TaNb2TiN4 (P-6m2)

This crystal was built from TaNb2WN4 (P-6m2; itself made from NbN by substitution) by replacing W by Ti.

How was it computed?
Structure relaxed by PBEsol in our DFT code. Relaxed separately: the machine-learned potential PET-OMat-S and PBE (Quantum ESPRESSO).

Computing times, on virtual CPUs of a shared Intel Xeon (Granite Rapids) server
Method | k-points | One run
PBEsol (our DFT code) | 16×16×4 | 58 s on 1 CPU
PBE (Quantum ESPRESSO) | 16×16×4 | not given
r2SCAN (our DFT code) | 16×16×4 | 1.7 min on 2 CPUs
PET-OMat-S | n/a | under 1 s on 1 CPU
One run is the wall time to compute the 8-atom cell from scratch, at fixed geometry with those k-points, plus any analysis of its bands, orbitals and charges, which differs between methods.

The resistivity is only the part that phonons cause in a perfect, ordered crystal, by the Boltzmann equation with harmonic phonons and no thermal expansion. In tests, half of 39 compounds measured 1.2 to 2 times PBEsol's, in part from their defects. A third measured more, carbides often several times as much, and a few somewhat less. Spin-orbit coupling is left out, and can matter with Ta: in tests with Ta, W, Re, Ir and Pt, leaving it out put the resistivity 4 to 36% low. The mean over directions is the inverse of the mean conductivity, and is near a polycrystal's value.

What does the calculation predict?
Method | Formation energy (eV/atom) | Volume per atom (Å³) | Resistivity from phonons at 300 K (mean over directions), in μΩ cm | Bulk modulus (GPa)
PBEsol | −1.403 | 10.37 | 34.9 | 326
PET-OMat-S | −1.266 | 10.77 | n/a | 306
PBE | −1.232 | 10.66 | n/a | n/a

It has no band gap in PBEsol, and the states at the Fermi level are mainly Ti d and Nb d.

What is known of its stability?
At 0 K, PBEsol finds no imaginary vibration in a supercell of 144 atoms.

Where are the atoms?
The crystal is hexagonal (P-6m2). Its primitive cell in fractional coordinates:
a, b, c = 2.919, 2.919, 11.249 Å; α, β, γ = 90°, 90°, 120°
N 0.3333 0.6667 0.626
N 0.3333 0.6667 0.879
N 0.3333 0.6667 0.121
N 0.3333 0.6667 0.374
Nb 0.6667 0.3333 0.755
Nb 0.6667 0.3333 0.245
Ta 0.6667 0.3333 0.5
Ti 0.6667 0.3333 0